Relaxed structures: CaFCl

One point defect at a time was put into strained CaFCl: Cl vacancy; Cl interstitial. The perfect cell has 24 atoms. Its lattice was held, and the atoms relaxed.

CaFCl (P4/nmm), under +0.75% of biaxial strain in the (001) plane, relaxed in LDA (VASP):
{"group": "P4/nmm", "origin": 2, "cell": {"a": 3.808, "c": 6.589}, "sites": [["Ca", "2c", 0.25, 0.25, 0.1971], ["Cl", "2c", 0.25, 0.25, 0.6423], ["F", "2a", 0.25, 0.75, 0]]}

A neutral Cl vacancy in CaFCl (P4/nmm), under +0.75% of biaxial strain in the (001) plane, 24-atom cell, spin-polarized, relaxed in LDA (VASP):
{"group": "I4mm", "cell": {"a": 7.616, "c": 13.178}, "sites": [["Ca", "2a", 0, 0, 0.0981], ["Ca", "2a", 0, 0, 0.5983], ["Ca", "4b", 0, 0.5, 0.0982], ["Ca", "8c", 0.25, 0.25, 0.9009], ["Cl", "2a", 0, 0, 0.8197], ["Cl", "4b", 0, 0.5, 0.3213], ["Cl", "8c", 0.2454, 0.2454, 0.1806], ["F", "8d", 0, 0.2483, 0.4997], ["F", "8d", 0, 0.2508, 0.9998]]}

A neutral Cl interstitial in CaFCl (P4/nmm), under +0.75% of biaxial strain in the (001) plane, 24-atom cell, spin-polarized, relaxed in LDA (VASP):
25
Lattice="0 -7.6164 0 7.6164 0 0 -3.8082 -3.8082 6.5888" pbc="T T T"
F 3.921 -7.61 0.164
F 2.016 -5.607 0.243
F 5.827 -5.607 0.243
F 3.922 -3.604 0.164
Ca 1.909 -7.586 1.289
Ca 5.934 -7.586 1.288
Ca 1.909 -3.628 1.288
Ca 5.934 -3.628 1.289
Cl 0.113 -1.799 2.333
Cl 0.113 -5.607 2.452
Cl 3.922 -1.799 2.516
Cl 3.922 -6.796 2.727
Cl 3.921 -4.418 2.726
Cl -1.582 -7.653 4.446
Cl 1.809 -7.653 4.445
Cl -1.582 -3.561 4.446
Cl 1.809 -3.561 4.446
Ca 3.921 -9.415 5.335
Ca 0.113 -5.607 5.343
Ca 3.922 -5.607 5.268
Ca 0.113 -9.415 5.586
F -3.695 -11.315 6.535
F -3.695 -7.515 6.535
F -1.84 -5.607 6.584
F 2.067 -5.607 6.584
